Relaxed structures: Co3PdN

In Co3PdN, every Pd atom was replaced by Cd, In or Pt. Each began in the structure of Co3PdN, and the atoms and the lattice relaxed within its symmetry.

Co3PdN (Pm-3m), spin-polarized, relaxed in BEEF-vdW (VASP):
{"group": "Pm-3m", "cell": {"a": 3.82}, "sites": [["Co", "3c", 0, 0.5, 0.5], ["N", "1b", 0.5, 0.5, 0.5], ["Pd", "1a", 0, 0, 0]]}

Co3CdN (Pm-3m), spin-polarized, relaxed in BEEF-vdW (VASP):
{"group": "Pm-3m", "cell": {"a": 3.868}, "sites": [["Cd", "1a", 0, 0, 0], ["Co", "3c", 0, 0.5, 0.5], ["N", "1b", 0.5, 0.5, 0.5]]}

Co3InN (Pm-3m), spin-polarized, relaxed in BEEF-vdW (VASP):
{"group": "Pm-3m", "cell": {"a": 3.865}, "sites": [["Co", "3c", 0, 0.5, 0.5], ["In", "1a", 0, 0, 0], ["N", "1b", 0.5, 0.5, 0.5]]}

Co3InN (Pm-3m), spin-polarized, relaxed in HSE06 (our DFT code):
{"group": "Pm-3m", "cell": {"a": 3.811}, "sites": [["Co", "3c", 0, 0.5, 0.5], ["In", "1a", 0, 0, 0], ["N", "1b", 0.5, 0.5, 0.5]]}

Co3PtN (Pm-3m), spin-polarized, relaxed in PBEsol (our DFT code):
{"group": "Pm-3m", "cell": {"a": 3.749}, "sites": [["Co", "3c", 0, 0.5, 0.5], ["N", "1b", 0.5, 0.5, 0.5], ["Pt", "1a", 0, 0, 0]]}

Co3PtN (Pm-3m), spin-polarized, relaxed in BEEF-vdW (VASP):
{"group": "Pm-3m", "cell": {"a": 3.82}, "sites": [["Co", "3c", 0, 0.5, 0.5], ["N", "1b", 0.5, 0.5, 0.5], ["Pt", "1a", 0, 0, 0]]}

Co3PtN (Pm-3m), spin-polarized, relaxed in HSE06 (our DFT code):
{"group": "Pm-3m", "cell": {"a": 3.825}, "sites": [["Co", "3c", 0, 0.5, 0.5], ["N", "1b", 0.5, 0.5, 0.5], ["Pt", "1a", 0, 0, 0]]}

Co3InN (Pm-3m), held on the lattice of Co3PdN, spin-polarized, relaxed in r2SCAN (our DFT code):
{"group": "Pm-3m", "cell": {"a": 3.79}, "sites": [["Co", "3c", 0, 0.5, 0.5], ["In", "1a", 0, 0, 0], ["N", "1b", 0.5, 0.5, 0.5]]}

Co3InN (Pm-3m), held on the lattice of Co3PdN, spin-polarized, relaxed in PBEsol (our DFT code):
{"group": "Pm-3m", "cell": {"a": 3.742}, "sites": [["Co", "3c", 0, 0.5, 0.5], ["In", "1a", 0, 0, 0], ["N", "1b", 0.5, 0.5, 0.5]]}

Co3InN (Pm-3m), held on the lattice of Co3PdN, spin-polarized, relaxed in BEEF-vdW (VASP):
{"group": "Pm-3m", "cell": {"a": 3.82}, "sites": [["Co", "3c", 0, 0.5, 0.5], ["In", "1a", 0, 0, 0], ["N", "1b", 0.5, 0.5, 0.5]]}

Co3InN (Pm-3m), held on the lattice of Co3PdN, spin-polarized, relaxed in HSE06 (our DFT code):
{"group": "Pm-3m", "cell": {"a": 3.822}, "sites": [["Co", "3c", 0, 0.5, 0.5], ["In", "1a", 0, 0, 0], ["N", "1b", 0.5, 0.5, 0.5]]}
